Relaxed structures: CdHgGe2P3As

In CdHgGe2P3As, every Hg atom was replaced by Mg, Cu, Zn or Sn. Each began in the structure of CdHgGe2P3As, and the atoms and the lattice relaxed within its symmetry.

MgCdGe2P3As (P1), relaxed in PBEsol (VASP):
8
Lattice="6.1186 -2.8735 -0.0521 6.1259 2.8892 -0.0591 -2.673 -0.0096 5.1668" pbc="T T T"
As 6.097 1.264 -0.049
Mg 10.301 0.008 0.568
P 2.319 1.38 1.432
Ge 6.653 -0.079 1.899
P 4.785 -1.334 2.517
Ge 2.923 -0.083 3.155
P 7.29 1.364 3.629
Cd -0.742 -0.024 4.485

CdCuGe2P3As (P1), relaxed in PBEsol (VASP):
8
Lattice="6.0794 -2.7733 0.0492 6.0679 2.7489 0.059 -2.561 0.0141 4.9538" pbc="T T T"
As 5.922 1.316 0.112
Cu 10.22 -0.008 0.738
P 2.457 1.42 1.356
Ge 6.644 -0.096 1.962
P 4.759 -1.418 2.377
Ge 2.962 -0.087 3.103
P 7.302 1.19 3.804
Cd -0.645 -0.001 4.323

ZnCdGe2P3As (P1), relaxed in PBEsol (VASP):
8
Lattice="6.1356 -2.812 0.0409 6.1272 2.7941 0.0436 -2.5957 0.0063 5.0045" pbc="T T T"
As 6.048 1.286 0.077
Zn 10.336 -0.019 0.726
P 2.412 1.399 1.388
Ge 6.695 -0.095 1.96
P 4.814 -1.38 2.459
Ge 2.978 -0.086 3.128
P 7.348 1.256 3.754
Cd -0.668 -0.01 4.363

CdSnGe2P3As (P1), relaxed in PBEsol (VASP):
8
Lattice="5.4276 -2.8155 -0.309 5.6809 3.3631 -0.8175 -2.8511 -0.575 5.5055" pbc="T T T"
As 5.758 1.607 -0.55
Sn 9.003 0.376 -0.437
P 2.177 1.429 1.26
Ge 5.805 0.024 1.383
P 4.179 -1.443 2.31
Ge 2.258 -0.237 2.941
P 0.837 -1.889 3.882
Cd -1.135 -0.406 4.575
